Relaxed structures: Fe2PtNi

Biaxial strain was applied to Fe2PtNi in the (010) plane. Positive strain is tensile. Indices refer to the conventional cell of the ordered crystal (Pmmm). On the tetragonal axes of the simpler crystal in which Ni and Pt aren't told apart, (010) is of the type {001}. The atoms and the rest of the lattice relaxed, so that the only stress is the imposed one.

Fe2PtNi (Pmmm), +1.5% biaxial strain in the (010) plane, spin-polarized, relaxed in PBEsol (VASP):
{"group": "Pmmm", "cell": {"a": 2.649, "b": 3.558, "c": 5.225}, "sites": [["Fe", "2q", 0, 0, 0.2319], ["Ni", "1f", 0.5, 0.5, 0], ["Pt", "1h", 0.5, 0.5, 0.5]]}

Fe2PtNi (Pmmm), +3% biaxial strain in the (010) plane, spin-polarized, relaxed in PBEsol (VASP):
{"group": "Pmmm", "cell": {"a": 2.688, "b": 3.496, "c": 5.303}, "sites": [["Fe", "2q", 0, 0, 0.2301], ["Ni", "1f", 0.5, 0.5, 0], ["Pt", "1h", 0.5, 0.5, 0.5]]}

Fe2PtNi (Pmmm), +4.5% biaxial strain in the (010) plane, spin-polarized, relaxed in PBEsol (VASP):
{"group": "Pmmm", "cell": {"a": 2.727, "b": 3.429, "c": 5.38}, "sites": [["Fe", "2q", 0, 0, 0.2276], ["Ni", "1f", 0.5, 0.5, 0], ["Pt", "1h", 0.5, 0.5, 0.5]]}

Fe2PtNi (Pmmm), +4.5% biaxial strain in the (010) plane, other dimensions held, spin-polarized, relaxed in PBEsol (VASP):
{"group": "Pmmm", "cell": {"a": 2.727, "b": 3.617, "c": 5.38}, "sites": [["Fe", "2q", 0, 0, 0.2331], ["Ni", "1f", 0.5, 0.5, 0], ["Pt", "1h", 0.5, 0.5, 0.5]]}
